Relaxed structures: CdSe

A uniaxial stress strained CdSe along [001]. Positive strain is tensile. The atoms and the rest of the lattice relaxed, so that the only stress is the imposed one.

CdSe (Fm-3m), relaxed in AM05 (VASP):
{"group": "Fm-3m", "cell": {"a": 5.646}, "sites": [["Cd", "4a", 0, 0, 0], ["Se", "4b", 0, 0, 0.5]]}

CdSe (Fm-3m), relaxed in OFR2 (VASP):
{"group": "Fm-3m", "cell": {"a": 5.641}, "sites": [["Cd", "4a", 0, 0, 0], ["Se", "4b", 0, 0, 0.5]]}

CdSe (Fm-3m), relaxed in MS2 (VASP):
{"group": "Fm-3m", "cell": {"a": 5.666}, "sites": [["Cd", "4a", 0, 0, 0], ["Se", "4b", 0, 0, 0.5]]}

CdSe (Fm-3m), -1.5% uniaxial strain along [001], relaxed in r2SCAN (VASP):
{"group": "I4/mmm", "cell": {"a": 4.041, "c": 5.606}, "sites": [["Cd", "2a", 0, 0, 0], ["Se", "2b", 0, 0, 0.5]]}

CdSe (Fm-3m), -1.5% uniaxial strain along [001], relaxed in PBEsol (GPAW):
{"group": "I4/mmm", "cell": {"a": 3.991, "c": 5.536}, "sites": [["Cd", "2a", 0, 0, 0], ["Se", "2b", 0, 0, 0.5]]}

CdSe (Fm-3m), -1.5% uniaxial strain along [001], relaxed in AM05 (VASP):
{"group": "I4/mmm", "cell": {"a": 4.01, "c": 5.561}, "sites": [["Cd", "2a", 0, 0, 0], ["Se", "2b", 0, 0, 0.5]]}

CdSe (Fm-3m), -1.5% uniaxial strain along [001], relaxed in OFR2 (VASP):
{"group": "I4/mmm", "cell": {"a": 4.005, "c": 5.556}, "sites": [["Cd", "2a", 0, 0, 0], ["Se", "2b", 0, 0, 0.5]]}

CdSe (Fm-3m), -1.5% uniaxial strain along [001], relaxed in MS2 (VASP):
{"group": "I4/mmm", "cell": {"a": 4.023, "c": 5.58}, "sites": [["Cd", "2a", 0, 0, 0], ["Se", "2b", 0, 0, 0.5]]}

CdSe (Fm-3m), -0.75% uniaxial strain along [001], relaxed in r2SCAN (VASP):
{"group": "I4/mmm", "cell": {"a": 4.033, "c": 5.648}, "sites": [["Cd", "2a", 0, 0, 0], ["Se", "2b", 0, 0, 0.5]]}

CdSe (Fm-3m), -0.75% uniaxial strain along [001], relaxed in PBEsol (GPAW):
{"group": "I4/mmm", "cell": {"a": 3.983, "c": 5.578}, "sites": [["Cd", "2a", 0, 0, 0], ["Se", "2b", 0, 0, 0.5]]}

CdSe (Fm-3m), -0.75% uniaxial strain along [001], relaxed in AM05 (VASP):
{"group": "I4/mmm", "cell": {"a": 4.001, "c": 5.604}, "sites": [["Cd", "2a", 0, 0, 0], ["Se", "2b", 0, 0, 0.5]]}

CdSe (Fm-3m), -0.75% uniaxial strain along [001], relaxed in OFR2 (VASP):
{"group": "I4/mmm", "cell": {"a": 3.997, "c": 5.598}, "sites": [["Cd", "2a", 0, 0, 0], ["Se", "2b", 0, 0, 0.5]]}

CdSe (Fm-3m), -0.75% uniaxial strain along [001], relaxed in MS2 (VASP):
{"group": "I4/mmm", "cell": {"a": 4.015, "c": 5.623}, "sites": [["Cd", "2a", 0, 0, 0], ["Se", "2b", 0, 0, 0.5]]}

CdSe (Fm-3m), +0.75% uniaxial strain along [001], relaxed in r2SCAN (VASP):
{"group": "I4/mmm", "cell": {"a": 4.016, "c": 5.734}, "sites": [["Cd", "2a", 0, 0, 0], ["Se", "2b", 0, 0, 0.5]]}

CdSe (Fm-3m), +0.75% uniaxial strain along [001], relaxed in PBEsol (GPAW):
{"group": "I4/mmm", "cell": {"a": 3.966, "c": 5.663}, "sites": [["Cd", "2a", 0, 0, 0], ["Se", "2b", 0, 0, 0.5]]}

CdSe (Fm-3m), +0.75% uniaxial strain along [001], relaxed in AM05 (VASP):
{"group": "I4/mmm", "cell": {"a": 3.984, "c": 5.688}, "sites": [["Cd", "2a", 0, 0, 0], ["Se", "2b", 0, 0, 0.5]]}

CdSe (Fm-3m), +0.75% uniaxial strain along [001], relaxed in OFR2 (VASP):
{"group": "I4/mmm", "cell": {"a": 3.981, "c": 5.683}, "sites": [["Cd", "2a", 0, 0, 0], ["Se", "2b", 0, 0, 0.5]]}

CdSe (Fm-3m), +0.75% uniaxial strain along [001], relaxed in MS2 (VASP):
{"group": "I4/mmm", "cell": {"a": 3.998, "c": 5.708}, "sites": [["Cd", "2a", 0, 0, 0], ["Se", "2b", 0, 0, 0.5]]}

CdSe (Fm-3m), +1.5% uniaxial strain along [001], relaxed in r2SCAN (VASP):
{"group": "I4/mmm", "cell": {"a": 4.008, "c": 5.776}, "sites": [["Cd", "2a", 0, 0, 0], ["Se", "2b", 0, 0, 0.5]]}

CdSe (Fm-3m), +1.5% uniaxial strain along [001], relaxed in PBEsol (GPAW):
{"group": "I4/mmm", "cell": {"a": 3.958, "c": 5.705}, "sites": [["Cd", "2a", 0, 0, 0], ["Se", "2b", 0, 0, 0.5]]}

CdSe (Fm-3m), +1.5% uniaxial strain along [001], relaxed in AM05 (VASP):
{"group": "I4/mmm", "cell": {"a": 3.976, "c": 5.731}, "sites": [["Cd", "2a", 0, 0, 0], ["Se", "2b", 0, 0, 0.5]]}

CdSe (Fm-3m), +1.5% uniaxial strain along [001], relaxed in OFR2 (VASP):
{"group": "I4/mmm", "cell": {"a": 3.974, "c": 5.725}, "sites": [["Cd", "2a", 0, 0, 0], ["Se", "2b", 0, 0, 0.5]]}

CdSe (Fm-3m), +1.5% uniaxial strain along [001], relaxed in MS2 (VASP):
{"group": "I4/mmm", "cell": {"a": 3.99, "c": 5.75}, "sites": [["Cd", "2a", 0, 0, 0], ["Se", "2b", 0, 0, 0.5]]}

CdSe (Fm-3m), +1.5% uniaxial strain along [001], other dimensions held, relaxed in r2SCAN (VASP):
{"group": "I4/mmm", "cell": {"a": 4.024, "c": 5.776}, "sites": [["Cd", "2a", 0, 0, 0], ["Se", "2b", 0, 0, 0.5]]}

CdSe (Fm-3m), +1.5% uniaxial strain along [001], other dimensions held, relaxed in PBEsol (GPAW):
{"group": "I4/mmm", "cell": {"a": 3.974, "c": 5.705}, "sites": [["Cd", "2a", 0, 0, 0], ["Se", "2b", 0, 0, 0.5]]}

CdSe (Fm-3m), +1.5% uniaxial strain along [001], other dimensions held, relaxed in AM05 (VASP):
{"group": "I4/mmm", "cell": {"a": 3.992, "c": 5.731}, "sites": [["Cd", "2a", 0, 0, 0], ["Se", "2b", 0, 0, 0.5]]}

CdSe (Fm-3m), +1.5% uniaxial strain along [001], other dimensions held, relaxed in OFR2 (VASP):
{"group": "I4/mmm", "cell": {"a": 3.988, "c": 5.725}, "sites": [["Cd", "2a", 0, 0, 0], ["Se", "2b", 0, 0, 0.5]]}

CdSe (Fm-3m), +1.5% uniaxial strain along [001], other dimensions held, relaxed in MS2 (VASP):
{"group": "I4/mmm", "cell": {"a": 4.006, "c": 5.75}, "sites": [["Cd", "2a", 0, 0, 0], ["Se", "2b", 0, 0, 0.5]]}
